Relaxed structures: Zr

Hydrostatic pressure was applied to Zr. The atoms and the lattice relaxed at each pressure.

Zr (P63/mmc), at 1.5 GPa, relaxed in PBEsol (VASP):
{"group": "P6_3/mmc", "cell": {"a": 3.167, "c": 5.101}, "sites": [["Zr", "2c", "1/3", "2/3", 0.25]]}

Zr (P63/mmc), at 1.5 GPa, relaxed in PBE (GPAW):
{"group": "P6_3/mmc", "cell": {"a": 3.21, "c": 5.146}, "sites": [["Zr", "2c", "1/3", "2/3", 0.25]]}

Zr (P63/mmc), at 3 GPa, relaxed in PBEsol (VASP):
{"group": "P6_3/mmc", "cell": {"a": 3.149, "c": 5.084}, "sites": [["Zr", "2c", "1/3", "2/3", 0.25]]}

Zr (P63/mmc), at 3 GPa, relaxed in PBE (GPAW):
{"group": "P6_3/mmc", "cell": {"a": 3.193, "c": 5.125}, "sites": [["Zr", "2c", "1/3", "2/3", 0.25]]}

Zr (P63/mmc), at 4.5 GPa, relaxed in PBEsol (VASP):
{"group": "P6_3/mmc", "cell": {"a": 3.132, "c": 5.069}, "sites": [["Zr", "2c", "1/3", "2/3", 0.25]]}

Zr (P63/mmc), at 4.5 GPa, relaxed in PBE (GPAW):
{"group": "P6_3/mmc", "cell": {"a": 3.176, "c": 5.106}, "sites": [["Zr", "2c", "1/3", "2/3", 0.25]]}
